Relaxed structures: YUO4

In YUO4, every U atom was replaced by P or As. Each began in the structure of YUO4, and the atoms and the lattice relaxed within its symmetry.

YUO4 (I41/amd), spin-polarized, relaxed in PBEsol:
{"group": "I4_1/amd", "origin": 2, "cell": {"a": 5.297, "c": 10.564}, "sites": [["O", "16f", 0.2385, 0, 0.5], ["U", "4b", 0, 0.25, 0.375], ["Y", "4a", 0, 0.25, 0.875]]}

YUO4 (I41/amd), spin-polarized, relaxed in r2SCAN:
{"group": "I4_1/amd", "origin": 2, "cell": {"a": 5.337, "c": 10.653}, "sites": [["O", "16f", 0.2388, 0, 0.5], ["U", "4b", 0, 0.25, 0.375], ["Y", "4a", 0, 0.25, 0.875]]}

YUO4 (I41/amd), spin-polarized, relaxed in HSE06:
{"group": "I4_1/amd", "origin": 2, "cell": {"a": 5.318, "c": 10.628}, "sites": [["O", "16f", 0.2381, 0, 0.5], ["U", "4b", 0, 0.25, 0.375], ["Y", "4a", 0, 0.25, 0.875]]}

YPO4 (I41/amd), unstable to distortion according to a learned potential, relaxed in PBEsol:
{"group": "I4_1/amd", "origin": 2, "cell": {"a": 5.08, "c": 9.506}, "sites": [["O", "16f", 0.2146, 0, 0.5], ["P", "4b", 0, 0.25, 0.375], ["Y", "4a", 0, 0.25, 0.875]]}

YPO4 (I41/amd), unstable to distortion according to a learned potential, relaxed in r2SCAN:
{"group": "I4_1/amd", "origin": 2, "cell": {"a": 5.089, "c": 9.56}, "sites": [["O", "16f", 0.2142, 0, 0.5], ["P", "4b", 0, 0.25, 0.375], ["Y", "4a", 0, 0.25, 0.875]]}

YPO4 (I41/amd), unstable to distortion according to a learned potential, relaxed in HSE06:
{"group": "I4_1/amd", "origin": 2, "cell": {"a": 5.041, "c": 9.464}, "sites": [["O", "16f", 0.2126, 0, 0.5], ["P", "4b", 0, 0.25, 0.375], ["Y", "4a", 0, 0.25, 0.875]]}

YAsO4 (I41/amd), unstable to distortion according to a learned potential, relaxed in PBEsol:
{"group": "I4_1/amd", "origin": 2, "cell": {"a": 5.167, "c": 9.842}, "sites": [["As", "4b", 0, 0.25, 0.375], ["O", "16f", 0.2219, 0, 0.5], ["Y", "4a", 0, 0.25, 0.875]]}

YAsO4 (I41/amd), unstable to distortion according to a learned potential, relaxed in r2SCAN:
{"group": "I4_1/amd", "origin": 2, "cell": {"a": 5.171, "c": 9.868}, "sites": [["As", "4b", 0, 0.25, 0.375], ["O", "16f", 0.2207, 0, 0.5], ["Y", "4a", 0, 0.25, 0.875]]}

YAsO4 (I41/amd), unstable to distortion according to a learned potential, relaxed in HSE06:
{"group": "I4_1/amd", "origin": 2, "cell": {"a": 5.125, "c": 9.786}, "sites": [["As", "4b", 0, 0.25, 0.375], ["O", "16f", 0.219, 0, 0.5], ["Y", "4a", 0, 0.25, 0.875]]}
